Relaxed structures: Sr2ZnGa3Al4

One point defect at a time was put into Sr2ZnGa3Al4: Ga-on-Al antisite (site 1 of 3); Sr vacancy. The perfect cell has 40 atoms. Its lattice was held, and the atoms relaxed.

Sr2ZnGa3Al4 (P-4m2), relaxed in PBEsol:
{"group": "P-4m2", "cell": {"a": 4.334, "c": 10.934}, "sites": [["Al", "1c", 0.5, 0.5, 0.5], ["Al", "1d", 0, 0, 0.5], ["Al", "2g", 0, 0.5, 0.8701], ["Ga", "1b", 0.5, 0.5, 0], ["Ga", "2g", 0, 0.5, 0.6373], ["Sr", "2g", 0, 0.5, 0.2464], ["Zn", "1a", 0, 0, 0]]}

A neutral Ga-on-Al antisite (site 1 of 3) in Sr2ZnGa3Al4 (P-4m2), 40-atom cell, relaxed in r2SCAN:
{"group": "I-4m2", "cell": {"a": 8.737, "c": 21.983}, "sites": [["Al", "2d", 0, 0.5, 0.75], ["Al", "4e", 0, 0, 0.2504], ["Al", "8h", 0.2486, 0.2514, 0.75], ["Al", "8i", 0, 0.2498, 0.5646], ["Al", "8i", 0, 0.2502, 0.0649], ["Ga", "2a", 0, 0, 0], ["Ga", "2b", 0, 0, 0.5], ["Ga", "2c", 0, 0.5, 0.25], ["Ga", "4f", 0, 0.5, 0.0002], ["Ga", "8i", 0, 0.2489, 0.1821], ["Ga", "8i", 0, 0.2503, 0.6814], ["Sr", "8i", 0, 0.2501, 0.8772], ["Sr", "8i", 0, 0.2509, 0.3762], ["Zn", "8g", 0.2499, 0.2499, 0.5]]}

A neutral Ga-on-Al antisite (site 1 of 3) in Sr2ZnGa3Al4 (P-4m2), 40-atom cell, relaxed in PBEsol:
{"group": "I-4m2", "cell": {"a": 8.669, "c": 21.868}, "sites": [["Al", "2d", 0, 0.5, 0.75], ["Al", "4e", 0, 0, 0.2504], ["Al", "8h", 0.2487, 0.2513, 0.75], ["Al", "8i", 0, 0.2498, 0.5648], ["Al", "8i", 0, 0.2502, 0.0651], ["Ga", "2a", 0, 0, 0], ["Ga", "2b", 0, 0, 0.5], ["Ga", "2c", 0, 0.5, 0.25], ["Ga", "4f", 0, 0.5, 0.0002], ["Ga", "8i", 0, 0.2491, 0.1818], ["Ga", "8i", 0, 0.2503, 0.681], ["Sr", "8i", 0, 0.2501, 0.877], ["Sr", "8i", 0, 0.2508, 0.3762], ["Zn", "8g", 0.25, 0.25, 0]]}

A neutral Sr vacancy in Sr2ZnGa3Al4 (P-4m2), 40-atom cell, relaxed in r2SCAN:
39
Lattice="0 8.7366 0 -8.7366 0 0 4.3683 4.3683 10.9915" pbc="T T T"
Zn -4.368 0.027 0.038
Zn -4.368 4.341 0.038
Ga -6.581 6.552 0.042
Ga -2.156 6.552 0.042
Al -6.632 4.301 1.464
Al -2.105 4.301 1.464
Al -6.632 8.804 1.464
Al -2.105 8.804 1.464
Sr -4.368 2.184 2.723
Sr -4.368 6.552 2.672
Sr 0 6.552 2.733
Ga -6.568 4.356 3.996
Ga -2.168 4.356 3.996
Ga -6.568 8.749 3.996
Ga -2.168 8.749 3.996
Al -2.148 2.184 5.466
Al 2.148 2.184 5.466
Al 0 4.332 5.47
Al -4.368 4.388 5.484
Al -6.532 6.552 5.488
Al -2.205 6.552 5.488
Al -4.368 8.717 5.484
Al 0 8.773 5.47
Ga -4.368 6.552 7.02
Ga 0 6.552 6.97
Ga -4.368 10.921 6.966
Ga 0 10.921 7.032
Sr -2.182 4.367 8.271
Sr 2.182 4.367 8.271
Sr -2.182 8.738 8.271
Sr 2.182 8.738 8.271
Al 0 6.552 9.529
Al -4.368 10.921 9.523
Al -4.368 6.552 9.564
Al 0 10.921 9.61
Ga -2.169 6.552 10.976
Ga 2.169 6.552 10.976
Zn -4.368 8.756 10.956
Zn -4.368 13.085 10.956

A neutral Sr vacancy in Sr2ZnGa3Al4 (P-4m2), 40-atom cell, relaxed in PBEsol:
39
Lattice="0 8.669 0 -8.669 0 0 4.3345 4.3345 10.9342" pbc="T T T"
Zn -4.334 0.025 0.041
Zn -4.334 4.31 0.041
Ga -6.529 6.502 0.043
Ga -2.14 6.502 0.043
Al -6.581 4.268 1.458
Al -2.088 4.268 1.458
Al -6.581 8.735 1.458
Al -2.088 8.735 1.458
Sr -4.334 2.167 2.716
Sr -4.334 6.502 2.668
Sr 0 6.502 2.726
Ga -6.519 4.321 3.968
Ga -2.15 4.321 3.968
Ga -6.519 8.683 3.968
Ga -2.15 8.683 3.968
Al -2.135 2.167 5.443
Al 2.135 2.167 5.443
Al 0 4.304 5.447
Al 0 8.7 5.447
Al -4.334 4.355 5.456
Al -6.481 6.502 5.461
Al -2.188 6.502 5.461
Al -4.334 8.649 5.456
Ga 0 6.502 6.942
Ga -4.334 10.836 6.936
Ga -4.334 6.502 6.992
Ga 0 10.836 7.006
Sr -2.165 4.333 8.222
Sr 2.165 4.333 8.222
Sr -2.165 8.67 8.222
Sr 2.165 8.67 8.222
Al -4.334 6.502 9.51
Al 0 6.502 9.472
Al -4.334 10.836 9.466
Al 0 10.836 9.555
Ga -2.149 6.502 10.914
Ga 2.149 6.502 10.914
Zn -4.334 8.691 10.893
Zn -4.334 12.981 10.893
